Monoclinic Ba2VCrO5 from first principles

The starting structure is that of Ba2InGaO5 (Ima2), with Ga replaced by Cr, and In replaced by V.

VASP relaxed the atoms and the lattice in PBE+U, with PBE PAW potentials (O, V_pv, Cr_pv, Ba_sv_GW), a 520 eV cutoff, Gaussian smearing of 0.05 eV, U = 3.25 eV on V d, U = 3.7 eV on Cr d and 4×4×4 k-points along the computed cell's own vectors. r2SCAN was run once at that geometry, with no U, from the same starting spins. Its potential for Cr has the 3p shell in the core. The spins are collinear and spin–orbit coupling is left out, so no moment has an orbital part. An atom's moment is the part within a sphere round it, so the atoms' moments needn't add up to the cell's. In a test, such moments on V to Ni lay typically 0.2 to 0.4 μB from measured ordered moments. In a test, a search of spin orders like the one below ended with antiparallel spins for three in four known antiferromagnets, and with parallel ones for seven in eight ferromagnets.

Computing times, on virtual CPUs of a shared Intel Xeon server
Method | k-points | Work | Runs | Total CPU time
PBE+U (VASP) | 4×4×4 | 1 cell of 18 atoms, relaxed | 9 | 9.5 h
r2SCAN (VASP) | 4×4×4 | 1 cell of 18 atoms, fixed geometry | 1 | 2.6 h
A total includes any relaxation, mostly from another method's geometry, and further runs for band edges, spin states, other properties or references, whose cells and meshes can differ.

The relaxed crystal lies within 0.1 Å of the higher symmetry Ima2. In a test of crystals so near a higher symmetry, about one in twenty had stopped over 1 meV per atom short of its minimum. The PBE+U formation energy is against the pure elements, each relaxed by the same method but with no U on V or Cr. It includes the fitted corrections of Wang et al. (2021) that the Materials Project uses: −0.687 eV for each O, −1.700 eV for each V and −1.999 eV for each Cr. In a test on known compounds, such values lay typically 0.05 eV per atom from measured enthalpies, and over 0.18 in one case of ten. It doesn't show whether the crystal is stable against other compounds.

The crystal is monoclinic (Cc). Its 18-atom cell in extended XYZ format, in Å:
18
Lattice="-0.0038 0 5.7768 0 5.8259 0 -8.2466 2.9129 2.8937" pbc="T T T"
O -8.182 7.273 7.1
O -0.07 1.466 4.206
O -0.068 1.447 1.317
O -8.18 7.292 4.211
O -2.284 3.109 2.709
O -5.979 5.646 5.608
O -5.977 3.093 2.72
O -2.286 5.63 5.598
O -4.126 6.811 1.778
O -4.128 1.927 4.666
V -8.242 5.825 5.639
V -8.244 2.914 8.528
Cr -4.123 2.534 2.876
Cr -4.124 6.204 5.764
Ba -1.849 2.944 5.638
Ba -6.394 5.797 2.758
Ba -6.396 2.942 5.646
Ba -1.847 5.795 2.749

Spin moments in μB, in the same order of atoms:
PBE+U: 0.00 0.00 0.00 0.00 −0.01 −0.01 0.01 0.01 0.00 0.00 1.86 −1.86 2.81 −2.81 0.00 0.00 0.00 0.00
r2SCAN: 0.00 0.00 0.00 0.00 0.01 −0.04 0.04 −0.01 0.00 0.00 1.77 −1.77 2.68 −2.68 0.00 0.00 0.00 0.00

Net spin moment of the 18-atom cell: PBE+U gives 0.00 μB, r2SCAN gives 0.00 μB
Formation energy: PBE+U gives −2.650 eV/atom
Volume: PBE+U gives 15.42 Å³ per atom

In PBE+U the state given has antiparallel spins that cancel, and a gap at the computed k-points. Its spins started with sizes of 3 μB on V and 4 μB on Cr. The crystal was first relaxed from a start with parallel spins, and two other patterns of signs were then tried at that geometry. The lower lay 4 meV per atom of Cr or V below the first state, so it was relaxed in its turn and is the one given. The first had parallel spins, with a net moment of 10.00 μB for this cell. So small a difference leaves the true order open. The relaxation kept the symmetry of the atoms and their starting spins. Any distortions of under 0.02 Å were then averaged out. The crystal started in the space group Ima2 and ended in Cc. That change may belong to this one state at 0 K, and need not be seen in a sample.